Relaxed structures: FeGa3

A uniaxial stress strained FeGa3 along [100]. Positive strain is tensile. The atoms and the rest of the lattice relaxed, so that the only stress is the imposed one.

FeGa3 (P42/mnm), relaxed in HSE06 (VASP):
{"group": "P4_2/mnm", "cell": {"a": 6.19, "c": 6.46}, "sites": [["Fe", "4f", 0.1565, 0.1565, 0], ["Ga", "4c", 0, 0.5, 0], ["Ga", "8j", 0.1545, 0.8455, 0.2372]]}

FeGa3 (P42/mnm), -1.5% uniaxial strain along [100], relaxed in HSE06 (VASP):
{"group": "Pnnm", "cell": {"a": 6.097, "b": 6.205, "c": 6.504}, "sites": [["Fe", "4g", 0.156, 0.1569, 0], ["Ga", "2c", 0, 0.5, 0], ["Ga", "2d", 0, 0.5, 0.5], ["Ga", "8h", 0.1544, 0.8443, 0.237]]}

FeGa3 (P42/mnm), -1.5% uniaxial strain along [100], relaxed in PBEsol (GPAW):
{"group": "Pnnm", "cell": {"a": 6.109, "b": 6.22, "c": 6.524}, "sites": [["Fe", "4g", 0.1552, 0.1563, 0], ["Ga", "2c", 0, 0.5, 0], ["Ga", "2d", 0, 0.5, 0.5], ["Ga", "8h", 0.1561, 0.8429, 0.2373]]}

FeGa3 (P42/mnm), -1.5% uniaxial strain along [100], relaxed in r2SCAN (VASP):
{"group": "Pnnm", "cell": {"a": 6.093, "b": 6.203, "c": 6.529}, "sites": [["Fe", "4g", 0.1565, 0.1576, 0], ["Ga", "2c", 0, 0.5, 0], ["Ga", "2d", 0, 0.5, 0.5], ["Ga", "8h", 0.1551, 0.844, 0.2363]]}

FeGa3 (P42/mnm), -0.75% uniaxial strain along [100], relaxed in HSE06 (VASP):
{"group": "Pnnm", "cell": {"a": 6.143, "b": 6.196, "c": 6.481}, "sites": [["Fe", "4g", 0.1563, 0.1567, 0], ["Ga", "2c", 0, 0.5, 0], ["Ga", "2d", 0, 0.5, 0.5], ["Ga", "8h", 0.1544, 0.8449, 0.2371]]}

FeGa3 (P42/mnm), -0.75% uniaxial strain along [100], relaxed in PBEsol (GPAW):
{"group": "Pnnm", "cell": {"a": 6.156, "b": 6.211, "c": 6.502}, "sites": [["Fe", "4g", 0.1555, 0.156, 0], ["Ga", "2c", 0, 0.5, 0], ["Ga", "2d", 0, 0.5, 0.5], ["Ga", "8h", 0.1561, 0.8434, 0.2374]]}

FeGa3 (P42/mnm), -0.75% uniaxial strain along [100], relaxed in r2SCAN (VASP):
{"group": "Pnnm", "cell": {"a": 6.139, "b": 6.195, "c": 6.506}, "sites": [["Fe", "4g", 0.1568, 0.1573, 0], ["Ga", "2c", 0, 0.5, 0], ["Ga", "2d", 0, 0.5, 0.5], ["Ga", "8h", 0.1551, 0.8444, 0.2364]]}

FeGa3 (P42/mnm), +0.75% uniaxial strain along [100], relaxed in HSE06 (VASP):
{"group": "Pnnm", "cell": {"a": 6.183, "b": 6.236, "c": 6.441}, "sites": [["Fe", "4g", 0.1563, 0.1567, 0], ["Ga", "2c", 0, 0.5, 0], ["Ga", "2d", 0, 0.5, 0.5], ["Ga", "8h", 0.1539, 0.8455, 0.2373]]}

FeGa3 (P42/mnm), +0.75% uniaxial strain along [100], relaxed in PBEsol (GPAW):
{"group": "Pnnm", "cell": {"a": 6.195, "b": 6.249, "c": 6.459}, "sites": [["Fe", "4g", 0.1556, 0.156, 0], ["Ga", "2c", 0, 0.5, 0], ["Ga", "2d", 0, 0.5, 0.5], ["Ga", "8h", 0.1556, 0.8439, 0.2375]]}

FeGa3 (P42/mnm), +0.75% uniaxial strain along [100], relaxed in r2SCAN (VASP):
{"group": "Pnnm", "cell": {"a": 6.178, "b": 6.232, "c": 6.469}, "sites": [["Fe", "4g", 0.1568, 0.1573, 0], ["Ga", "2c", 0, 0.5, 0], ["Ga", "2d", 0, 0.5, 0.5], ["Ga", "8h", 0.1547, 0.8448, 0.2365]]}

FeGa3 (P42/mnm), +1.5% uniaxial strain along [100], relaxed in HSE06 (VASP):
{"group": "Pnnm", "cell": {"a": 6.176, "b": 6.283, "c": 6.421}, "sites": [["Fe", "4g", 0.1562, 0.1569, 0], ["Ga", "2c", 0, 0.5, 0], ["Ga", "2d", 0, 0.5, 0.5], ["Ga", "8h", 0.1532, 0.8454, 0.2374]]}

FeGa3 (P42/mnm), +1.5% uniaxial strain along [100], relaxed in PBEsol (GPAW):
{"group": "Pnnm", "cell": {"a": 6.188, "b": 6.295, "c": 6.438}, "sites": [["Fe", "4g", 0.1554, 0.1562, 0], ["Ga", "2c", 0, 0.5, 0], ["Ga", "2d", 0, 0.5, 0.5], ["Ga", "8h", 0.1551, 0.8439, 0.2376]]}

FeGa3 (P42/mnm), +1.5% uniaxial strain along [100], relaxed in r2SCAN (VASP):
{"group": "Pnnm", "cell": {"a": 6.171, "b": 6.279, "c": 6.448}, "sites": [["Fe", "4g", 0.1567, 0.1575, 0], ["Ga", "2c", 0, 0.5, 0], ["Ga", "2d", 0, 0.5, 0.5], ["Ga", "8h", 0.1542, 0.8448, 0.2366]]}

FeGa3 (P42/mnm), +1.5% uniaxial strain along [100], other dimensions held, relaxed in HSE06 (VASP):
{"group": "Pnnm", "cell": {"a": 6.19, "b": 6.283, "c": 6.46}, "sites": [["Fe", "4g", 0.1564, 0.157, 0], ["Ga", "2c", 0, 0.5, 0], ["Ga", "2d", 0, 0.5, 0.5], ["Ga", "8h", 0.1535, 0.8453, 0.2371]]}

FeGa3 (P42/mnm), +1.5% uniaxial strain along [100], other dimensions held, relaxed in PBEsol (GPAW):
{"group": "Pnnm", "cell": {"a": 6.202, "b": 6.295, "c": 6.48}, "sites": [["Fe", "4g", 0.1556, 0.1564, 0], ["Ga", "2c", 0, 0.5, 0], ["Ga", "2d", 0, 0.5, 0.5], ["Ga", "8h", 0.1553, 0.8438, 0.2373]]}

FeGa3 (P42/mnm), +1.5% uniaxial strain along [100], other dimensions held, relaxed in r2SCAN (VASP):
{"group": "Pnnm", "cell": {"a": 6.186, "b": 6.279, "c": 6.489}, "sites": [["Fe", "4g", 0.1569, 0.1577, 0], ["Ga", "2c", 0, 0.5, 0], ["Ga", "2d", 0, 0.5, 0.5], ["Ga", "8h", 0.1544, 0.8448, 0.2363]]}
